Relaxed structures: RbCaF3

In RbCaF3, one Rb atom in 6 was replaced by K, Sr or Cs. All runs used one cell of 30 atoms, in which the atoms and the lattice relaxed.

RbCaF3 (P4/mbm), relaxed in r2SCAN (our DFT code):
{"group": "P4/mbm", "cell": {"a": 6.259, "c": 4.471}, "sites": [["Ca", "2a", 0, 0, 0], ["F", "2b", 0, 0, 0.5], ["F", "4g", 0.2169, 0.7169, 0], ["Rb", "2c", 0, 0.5, 0.5]]}

RbCaF3 (P4/mbm), relaxed in PBEsol (our DFT code):
{"group": "P4/mbm", "cell": {"a": 6.23, "c": 4.462}, "sites": [["Ca", "2a", 0, 0, 0], ["F", "2b", 0, 0, 0.5], ["F", "4g", 0.2117, 0.7117, 0], ["Rb", "2c", 0, 0.5, 0.5]]}

RbCaF3 (P4/mbm), relaxed in LDA (SIESTA):
{"group": "P4/mbm", "cell": {"a": 6.081, "c": 4.398}, "sites": [["Ca", "2a", 0, 0, 0], ["F", "2b", 0, 0, 0.5], ["F", "4g", 0.2018, 0.7018, 0], ["Rb", "2c", 0, 0.5, 0.5]]}

K substituting for Rb in RbCaF3 (P4/mbm), 1 in 6, relaxed in r2SCAN (our DFT code):
{"group": "C2/m", "cell": {"a": 12.551, "b": 8.815, "c": 9.883, "beta": 107.68}, "sites": [["Ca", "4e", 0.25, 0.25, 0], ["Ca", "8j", 0.0831, 0.2497, 0.3329], ["F", "4f", 0.25, 0.25, 0.5], ["F", "4h", 0, 0.291, 0.5], ["F", "4i", 0.0725, 0, 0.3624], ["F", "4i", 0.0884, 0.5, 0.2952], ["F", "4i", 0.2245, 0.5, 0.0167], ["F", "8j", 0.0833, 0.2387, 0.8342], ["F", "8j", 0.1683, 0.2109, 0.168], ["K", "2b", 0, 0.5, 0], ["Rb", "2a", 0, 0, 0], ["Rb", "4i", 0.1657, 0.5, 0.6706], ["Rb", "4i", 0.168, 0, 0.6691]]}

K substituting for Rb in RbCaF3 (P4/mbm), 1 in 6, relaxed in PBEsol (our DFT code):
{"group": "C2/m", "cell": {"a": 12.513, "b": 8.782, "c": 9.844, "beta": 107.57}, "sites": [["Ca", "4e", 0.25, 0.25, 0], ["Ca", "8j", 0.0834, 0.2498, 0.3327], ["F", "4f", 0.25, 0.25, 0.5], ["F", "4h", 0, 0.2929, 0.5], ["F", "4i", 0.0699, 0, 0.3625], ["F", "4i", 0.0918, 0.5, 0.2956], ["F", "4i", 0.227, 0.5, 0.0235], ["F", "8j", 0.0827, 0.2437, 0.8351], ["F", "8j", 0.1687, 0.2064, 0.1683], ["K", "2b", 0, 0.5, 0], ["Rb", "2a", 0, 0, 0], ["Rb", "4i", 0.1653, 0.5, 0.6697], ["Rb", "4i", 0.1674, 0, 0.6679]]}

K substituting for Rb in RbCaF3 (P4/mbm), 1 in 6, relaxed in LDA (SIESTA):
{"group": "C2/m", "cell": {"a": 12.271, "b": 8.566, "c": 9.633, "beta": 107.15}, "sites": [["Ca", "4e", 0.25, 0.25, 0], ["Ca", "8j", 0.0827, 0.2495, 0.3338], ["F", "4f", 0.25, 0.25, 0.5], ["F", "4h", 0, 0.3059, 0.5], ["F", "4i", 0.0686, 0, 0.3731], ["F", "4i", 0.0893, 0.5, 0.2845], ["F", "4i", 0.2174, 0.5, 0.0182], ["F", "8j", 0.085, 0.2333, 0.8313], ["F", "8j", 0.1666, 0.2008, 0.1669], ["K", "2b", 0, 0.5, 0], ["Rb", "2a", 0, 0, 0], ["Rb", "4i", 0.1652, 0.5, 0.6737], ["Rb", "4i", 0.1699, 0, 0.6715]]}

Sr substituting for Rb in RbCaF3 (P4/mbm), 1 in 6, relaxed in r2SCAN (our DFT code):
{"group": "C2/m", "cell": {"a": 12.546, "b": 8.867, "c": 9.903, "beta": 107.61}, "sites": [["Ca", "4e", 0.25, 0.25, 0], ["Ca", "8j", 0.0836, 0.2494, 0.3283], ["F", "4f", 0.25, 0.25, 0.5], ["F", "4h", 0, 0.2848, 0.5], ["F", "4i", 0.0618, 0, 0.3451], ["F", "4i", 0.0909, 0.5, 0.2795], ["F", "4i", 0.2157, 0.5, 0.0355], ["F", "8j", 0.0655, 0.2791, 0.8706], ["F", "8j", 0.1819, 0.205, 0.1783], ["Rb", "2a", 0, 0, 0], ["Rb", "4i", 0.1634, 0.5, 0.6626], ["Rb", "4i", 0.1694, 0, 0.6542], ["Sr", "2b", 0, 0.5, 0]]}

Sr substituting for Rb in RbCaF3 (P4/mbm), 1 in 6, relaxed in PBEsol (our DFT code):
{"group": "C2/m", "cell": {"a": 12.494, "b": 8.832, "c": 9.859, "beta": 107.54}, "sites": [["Ca", "4e", 0.25, 0.25, 0], ["Ca", "8j", 0.0838, 0.2492, 0.3281], ["F", "4f", 0.25, 0.25, 0.5], ["F", "4h", 0, 0.2866, 0.5], ["F", "4i", 0.06, 0, 0.3453], ["F", "4i", 0.0913, 0.5, 0.2781], ["F", "4i", 0.2165, 0.5, 0.0369], ["F", "8j", 0.0655, 0.2789, 0.8708], ["F", "8j", 0.1823, 0.2026, 0.1785], ["Rb", "2a", 0, 0, 0], ["Rb", "4i", 0.163, 0.5, 0.6624], ["Rb", "4i", 0.1694, 0, 0.654], ["Sr", "2b", 0, 0.5, 0]]}

Sr substituting for Rb in RbCaF3 (P4/mbm), 1 in 6, relaxed in LDA (SIESTA):
{"group": "C2/m", "cell": {"a": 12.281, "b": 8.636, "c": 9.685, "beta": 107.69}, "sites": [["Ca", "4e", 0.25, 0.25, 0], ["Ca", "8j", 0.0828, 0.2491, 0.328], ["F", "4f", 0.25, 0.25, 0.5], ["F", "4h", 0, 0.29, 0.5], ["F", "4i", 0.0563, 0, 0.3486], ["F", "4i", 0.092, 0.5, 0.2762], ["F", "4i", 0.2158, 0.5, 0.0421], ["F", "8j", 0.0653, 0.2785, 0.8723], ["F", "8j", 0.1808, 0.1977, 0.1778], ["Rb", "2a", 0, 0, 0], ["Rb", "4i", 0.1624, 0.5, 0.6611], ["Rb", "4i", 0.1705, 0, 0.6532], ["Sr", "2b", 0, 0.5, 0]]}

Cs substituting for Rb in RbCaF3 (P4/mbm), 1 in 6, relaxed in r2SCAN (our DFT code):
{"group": "C2/m", "cell": {"a": 12.615, "b": 8.899, "c": 9.962, "beta": 108.21}, "sites": [["Ca", "4e", 0.25, 0.25, 0], ["Ca", "8j", 0.0833, 0.2499, 0.3342], ["Cs", "2b", 0, 0.5, 0], ["F", "4f", 0.25, 0.25, 0.5], ["F", "4h", 0, 0.2725, 0.5], ["F", "4i", 0.0757, 0, 0.3498], ["F", "4i", 0.0955, 0.5, 0.3272], ["F", "4i", 0.2496, 0.5, 0.0185], ["F", "8j", 0.0854, 0.2518, 0.8288], ["F", "8j", 0.1643, 0.2263, 0.1649], ["Rb", "2a", 0, 0, 0], ["Rb", "4i", 0.1654, 0, 0.6656], ["Rb", "4i", 0.1675, 0.5, 0.663]]}

Cs substituting for Rb in RbCaF3 (P4/mbm), 1 in 6, relaxed in PBEsol (our DFT code):
{"group": "C2/m", "cell": {"a": 12.569, "b": 8.851, "c": 9.918, "beta": 108.04}, "sites": [["Ca", "4e", 0.25, 0.25, 0], ["Ca", "8j", 0.0832, 0.2502, 0.334], ["Cs", "2b", 0, 0.5, 0], ["F", "4f", 0.25, 0.25, 0.5], ["F", "4h", 0, 0.2807, 0.5], ["F", "4i", 0.0725, 0, 0.3537], ["F", "4i", 0.0995, 0.5, 0.3226], ["F", "4i", 0.2488, 0.5, 0.0258], ["F", "8j", 0.0859, 0.2552, 0.8281], ["F", "8j", 0.1629, 0.2192, 0.1635], ["Rb", "2a", 0, 0, 0], ["Rb", "4i", 0.1653, 0, 0.6652], ["Rb", "4i", 0.1678, 0.5, 0.6627]]}

Cs substituting for Rb in RbCaF3 (P4/mbm), 1 in 6, relaxed in LDA (SIESTA):
{"group": "C2/m", "cell": {"a": 12.323, "b": 8.647, "c": 9.708, "beta": 107.67}, "sites": [["Ca", "4e", 0.25, 0.25, 0], ["Ca", "8j", 0.0829, 0.2508, 0.3339], ["Cs", "2b", 0, 0.5, 0], ["F", "4f", 0.25, 0.25, 0.5], ["F", "4h", 0, 0.292, 0.5], ["F", "4i", 0.0697, 0, 0.3593], ["F", "4i", 0.1064, 0.5, 0.3181], ["F", "4i", 0.2494, 0.5, 0.0354], ["F", "8j", 0.0874, 0.2595, 0.8254], ["F", "8j", 0.1602, 0.2101, 0.1609], ["Rb", "2a", 0, 0, 0], ["Rb", "4i", 0.1643, 0, 0.664], ["Rb", "4i", 0.1701, 0.5, 0.6616]]}
